Relaxed structures: Cs2AgCl

In Cs2AgCl, every Cs atom was replaced by Li, Na, K or Rb. Each began in the structure of Cs2AgCl, and the atoms and the lattice relaxed within its symmetry.

Cs2AgCl (Cmcm), relaxed in PBEsol (VASP):
{"group": "Cmcm", "cell": {"a": 4.987, "b": 27.838, "c": 4.878}, "sites": [["Ag", "4c", 0, 0.4765, 0.75], ["Cl", "4c", 0, 0.1918, 0.75], ["Cs", "4c", 0, 0.0689, 0.75], ["Cs", "4c", 0, 0.3139, 0.75]]}

Cs2AgCl (Cmcm), relaxed in GAM (VASP):
{"group": "Cmcm", "cell": {"a": 5.153, "b": 28.783, "c": 5.238}, "sites": [["Ag", "4c", 0, 0.465, 0.25], ["Cl", "4c", 0, 0.1909, 0.25], ["Cs", "4c", 0, 0.07, 0.25], ["Cs", "4c", 0, 0.3114, 0.25]]}

Cs2AgCl (Cmcm), relaxed in LDA (SIESTA):
{"group": "Cmcm", "cell": {"a": 4.844, "b": 26.879, "c": 4.749}, "sites": [["Ag", "4c", 0, 0.4743, 0.25], ["Cl", "4c", 0, 0.1927, 0.25], ["Cs", "4c", 0, 0.0695, 0.25], ["Cs", "4c", 0, 0.3161, 0.25]]}

Li2AgCl (Cmcm), unstable to distortion according to a learned potential, relaxed in GAM (VASP):
{"group": "Cmcm", "cell": {"a": 3.656, "b": 23.256, "c": 3.712}, "sites": [["Ag", "4c", 0, 0.4525, 0.25], ["Cl", "4c", 0, 0.1943, 0.25], ["Li", "4c", 0, 0.0898, 0.25], ["Li", "4c", 0, 0.3096, 0.25]]}

Li2AgCl (Cmcm), unstable to distortion according to a learned potential, relaxed in LDA (SIESTA):
{"group": "Cmcm", "cell": {"a": 3.336, "b": 22.003, "c": 3.563}, "sites": [["Ag", "4c", 0, 0.4545, 0.25], ["Cl", "4c", 0, 0.1944, 0.25], ["Li", "4c", 0, 0.0886, 0.25], ["Li", "4c", 0, 0.3154, 0.25]]}

Na2AgCl (Cmcm), unstable to distortion according to a learned potential, relaxed in GAM (VASP):
{"group": "Cmcm", "cell": {"a": 4.125, "b": 24.592, "c": 4.189}, "sites": [["Ag", "4c", 0, 0.4586, 0.75], ["Cl", "4c", 0, 0.1933, 0.75], ["Na", "4c", 0, 0.0779, 0.75], ["Na", "4c", 0, 0.3079, 0.75]]}

Na2AgCl (Cmcm), unstable to distortion according to a learned potential, relaxed in r2SCAN (VASP):
{"group": "Cmcm", "cell": {"a": 3.962, "b": 23.517, "c": 4.135}, "sites": [["Ag", "4c", 0, 0.4627, 0.25], ["Cl", "4c", 0, 0.1928, 0.25], ["Na", "4c", 0, 0.0763, 0.25], ["Na", "4c", 0, 0.3114, 0.25]]}

Na2AgCl (Cmcm), unstable to distortion according to a learned potential, relaxed in LDA (SIESTA) (doubtful: it relaxed to a cell whose proportions differ from the given one's by over 8%):
{"group": "Cmcm", "cell": {"a": 3.701, "b": 22.745, "c": 4.205}, "sites": [["Ag", "4c", 0, 0.4639, 0.25], ["Cl", "4c", 0, 0.193, 0.25], ["Na", "4c", 0, 0.0749, 0.25], ["Na", "4c", 0, 0.3133, 0.25]]}

K2AgCl (Cmcm), relaxed in GAM (VASP):
{"group": "Cmcm", "cell": {"a": 4.644, "b": 26.405, "c": 4.778}, "sites": [["Ag", "4c", 0, 0.4608, 0.25], ["Cl", "4c", 0, 0.1919, 0.25], ["K", "4c", 0, 0.0737, 0.25], ["K", "4c", 0, 0.3104, 0.25]]}

K2AgCl (Cmcm), relaxed in r2SCAN (VASP):
{"group": "Cmcm", "cell": {"a": 4.532, "b": 25.835, "c": 4.626}, "sites": [["Ag", "4c", 0, 0.4689, 0.25], ["Cl", "4c", 0, 0.1916, 0.25], ["K", "4c", 0, 0.0719, 0.25], ["K", "4c", 0, 0.3122, 0.25]]}

K2AgCl (Cmcm), relaxed in LDA (SIESTA):
{"group": "Cmcm", "cell": {"a": 4.32, "b": 24.927, "c": 4.524}, "sites": [["Ag", "4c", 0, 0.4701, 0.25], ["Cl", "4c", 0, 0.1924, 0.25], ["K", "4c", 0, 0.0723, 0.25], ["K", "4c", 0, 0.3134, 0.25]]}

Rb2AgCl (Cmcm), relaxed in GAM (VASP):
{"group": "Cmcm", "cell": {"a": 4.859, "b": 27.388, "c": 4.959}, "sites": [["Ag", "4c", 0, 0.4645, 0.25], ["Cl", "4c", 0, 0.1918, 0.25], ["Rb", "4c", 0, 0.0725, 0.25], ["Rb", "4c", 0, 0.3111, 0.25]]}

Rb2AgCl (Cmcm), relaxed in r2SCAN (VASP):
{"group": "Cmcm", "cell": {"a": 4.805, "b": 27.008, "c": 4.776}, "sites": [["Ag", "4c", 0, 0.4726, 0.25], ["Cl", "4c", 0, 0.1915, 0.25], ["Rb", "4c", 0, 0.0706, 0.25], ["Rb", "4c", 0, 0.3126, 0.25]]}

Rb2AgCl (Cmcm), relaxed in LDA (SIESTA):
{"group": "Cmcm", "cell": {"a": 4.602, "b": 26.0, "c": 4.608}, "sites": [["Ag", "4c", 0, 0.4727, 0.25], ["Cl", "4c", 0, 0.1923, 0.25], ["Rb", "4c", 0, 0.0712, 0.25], ["Rb", "4c", 0, 0.314, 0.25]]}

Rb2AgCl (Cmcm), held on the lattice of Cs2AgCl, relaxed in PBEsol (VASP):
{"group": "Cmcm", "cell": {"a": 4.987, "b": 27.838, "c": 4.878}, "sites": [["Ag", "4c", 0, 0.4778, 0.75], ["Cl", "4c", 0, 0.1914, 0.75], ["Rb", "4c", 0, 0.0693, 0.75], ["Rb", "4c", 0, 0.3093, 0.75]]}

Rb2AgCl (Cmcm), held on the lattice of Cs2AgCl, relaxed in GAM (VASP):
{"group": "Cmcm", "cell": {"a": 5.152, "b": 28.781, "c": 5.237}, "sites": [["Ag", "4c", 0, 0.4593, 0.75], ["Cl", "4c", 0, 0.1922, 0.75], ["Rb", "4c", 0, 0.073, 0.75], ["Rb", "4c", 0, 0.3081, 0.75]]}

Rb2AgCl (Cmcm), held on the lattice of Cs2AgCl, relaxed in r2SCAN (VASP):
{"group": "Cmcm", "cell": {"a": 5.104, "b": 28.243, "c": 4.954}, "sites": [["Ag", "4c", 0, 0.4772, 0.75], ["Cl", "4c", 0, 0.1915, 0.75], ["Rb", "4c", 0, 0.0693, 0.75], ["Rb", "4c", 0, 0.3092, 0.75]]}

Rb2AgCl (Cmcm), held on the lattice of Cs2AgCl, relaxed in LDA (SIESTA):
{"group": "Cmcm", "cell": {"a": 4.843, "b": 26.879, "c": 4.748}, "sites": [["Ag", "4c", 0, 0.4761, 0.75], ["Cl", "4c", 0, 0.1912, 0.75], ["Rb", "4c", 0, 0.0698, 0.75], ["Rb", "4c", 0, 0.3111, 0.75]]}
